Relaxed structures: InGa4N5

One point defect at a time was put into InGa4N5: N vacancy (next to 3 Ga and 1 In); He interstitial. The perfect cell has 30 atoms. Its lattice was held, and the atoms relaxed.

A neutral N vacancy (next to 3 Ga and 1 In) in InGa4N5 (I-4), 30-atom cell, relaxed in r2SCAN (VASP):
29
Lattice="-7.2682 0 0 0 -7.2682 0 3.6341 -3.6341 6.9171" pbc="T T T"
In -0.007 -7.268 0.009
Ga -4.327 -5.806 0.002
Ga -5.836 -2.939 0.002
N -2.806 -5.21 1.096
N -4.426 -2.098 1.061
N -5.708 -6.47 1.248
N -0.015 -3.669 1.167
N -1.545 -0.849 1.237
Ga -5.071 -7.996 2.299
Ga -2.23 -6.646 2.293
Ga 0.767 -5.05 2.317
In -3.613 -3.639 2.32
Ga -0.7 -2.232 2.328
N 0.765 -8.768 3.37
N -3.646 -7.292 3.47
N -5.179 -4.399 3.577
N -2.057 -2.885 3.58
In -0.126 -7.057 4.422
Ga -2.899 -8.703 4.637
Ga -4.366 -5.854 4.623
Ga 1.416 -2.867 4.61
Ga -1.404 -4.334 4.685
N 2.856 -9.357 5.668
N -2.846 -5.2 5.671
N -1.509 -8.031 5.837
N 1.5 -6.501 5.819
N 0.026 -3.616 5.796
Ga 2.188 -7.988 6.887
Ga 0.71 -5.091 6.908

A neutral N vacancy (next to 3 Ga and 1 In) in InGa4N5 (I-4), 30-atom cell, relaxed in PBEsol (Quantum ESPRESSO):
29
Lattice="-7.2555 0 0 0 -7.2555 0 3.6278 -3.6278 6.903" pbc="T T T"
In -0.006 -7.255 0.009
Ga -4.321 -5.798 0
Ga -5.826 -2.935 0.004
N -2.802 -5.201 1.092
N -4.418 -2.094 1.059
N -5.697 -6.46 1.246
N -0.015 -3.663 1.165
N -1.542 -0.841 1.24
Ga -5.06 -7.982 2.295
Ga -2.224 -6.625 2.291
Ga 0.761 -5.045 2.311
In -3.609 -3.633 2.314
Ga -0.699 -2.227 2.322
N 0.765 -8.753 3.364
N -3.635 -7.276 3.463
N -5.176 -4.393 3.569
N -2.053 -2.882 3.571
In -0.12 -7.046 4.418
Ga -2.892 -8.688 4.625
Ga -4.358 -5.842 4.612
Ga 1.412 -2.864 4.6
Ga -1.407 -4.33 4.674
N 2.851 -9.341 5.654
N -2.842 -5.192 5.66
N -1.506 -8.017 5.825
N 1.5 -6.488 5.809
N 0.023 -3.614 5.781
Ga 2.185 -7.974 6.873
Ga 0.71 -5.08 6.895

A neutral He interstitial in InGa4N5 (I-4), 30-atom cell, relaxed in r2SCAN (VASP):
{"group": "I-4", "cell": {"a": 7.268, "c": 13.834}, "sites": [["Ga", "8g", 0.0966, 0.8032, 0.9169], ["Ga", "8g", 0.0986, 0.8049, 0.5829], ["Ga", "8g", 0.1001, 0.8065, 0.2494], ["He", "2c", 0, 0.5, 0.25], ["In", "2d", 0, 0.5, 0.75], ["In", "4f", 0, 0.5, 0.0814], ["N", "2a", 0, 0, 0], ["N", "4e", 0, 0, 0.3333], ["N", "8g", 0.1083, 0.2863, 0.5074], ["N", "8g", 0.1097, 0.2886, 0.8409], ["N", "8g", 0.1106, 0.2821, 0.1721]]}

A neutral He interstitial in InGa4N5 (I-4), 30-atom cell, relaxed in PBEsol (Quantum ESPRESSO):
{"group": "I-4", "cell": {"a": 7.256, "c": 13.806}, "sites": [["Ga", "8g", 0.0966, 0.8033, 0.9169], ["Ga", "8g", 0.0987, 0.805, 0.583], ["Ga", "8g", 0.1001, 0.8063, 0.2495], ["He", "2c", 0, 0.5, 0.25], ["In", "2d", 0, 0.5, 0.75], ["In", "4f", 0, 0.5, 0.0811], ["N", "2a", 0, 0, 0], ["N", "4e", 0, 0, 0.3333], ["N", "8g", 0.1083, 0.2862, 0.5075], ["N", "8g", 0.1097, 0.2885, 0.8409], ["N", "8g", 0.1104, 0.2823, 0.172]]}
